Zr7C3N4 (R-3m)

The starting structure is that of ZrN (Fm-3m), with 3/7 of the N replaced by C in one ordered arrangement.

Method
Structure relaxed by r2SCAN in the program VASP. Relaxed separately: PBEsol (VASP) and the machine-learned potential PET-MAD-S 1.6.

Computing times, on virtual CPUs of a shared Intel Xeon server
Method | k-points | One run
r2SCAN (VASP) | 10×10×10 | 3.5 min on 16 CPUs
PBEsol (VASP) | 10×10×10 | 2.8 min on 8 CPUs
PET-MAD-S 1.6 | n/a | under 1 s on 1 CPU
One run is the wall time to compute the 14-atom cell from scratch, at fixed geometry with those k-points, plus any analysis of its bands, orbitals and charges, which differs between methods.

The formation energy's elemental references include diamond-cubic C. The density of states is a broadened average over interpolated bands, and can be 20% or more from the value at the Fermi level itself. The k-mesh alone can make changes of about 3% in the density of states, so its trend here is hardly resolved.

Structure
The crystal is trigonal (R-3m). Its primitive cell in extended XYZ format, in Å:
14
Lattice="1.6437 -2.847 0 3.2875 0 0 -1.6437 -0.949 18.7406" pbc="T T T"
C 1.644 -2.847 7.976
C 1.644 -0.949 10.764
C 0 0 0
N 3.287 -1.898 5.283
N 0 -1.898 13.457
N 1.644 -2.847 16.022
N 1.644 -0.949 2.718
Zr 1.644 -0.949 6.699
Zr 0 -1.898 9.37
Zr 1.644 -2.847 12.042
Zr 1.644 -0.949 14.752
Zr 0 -1.898 17.425
Zr 3.287 -1.898 1.316
Zr 1.644 -2.847 3.988

Properties
Property | Method and value
Formation energy (eV/atom) | r2SCAN gives −1.632, PBEsol gives −1.550, PET-MAD-S 1.6 gives −1.626
Volume per atom (Å³) | r2SCAN gives 12.53, PBEsol gives 12.24, PET-MAD-S 1.6 gives 12.59
Bulk modulus (GPa) | PET-MAD-S 1.6 gives 215
Density of states within 0.4 eV of E_F (states/eV per atom) | r2SCAN gives 0.26, PBEsol gives 0.27

It has no band gap in r2SCAN, and the states at the Fermi level are mainly Zr d.

Stability
At 0 K, PET-MAD-S 1.6 finds no imaginary vibration in a supercell of 56 atoms.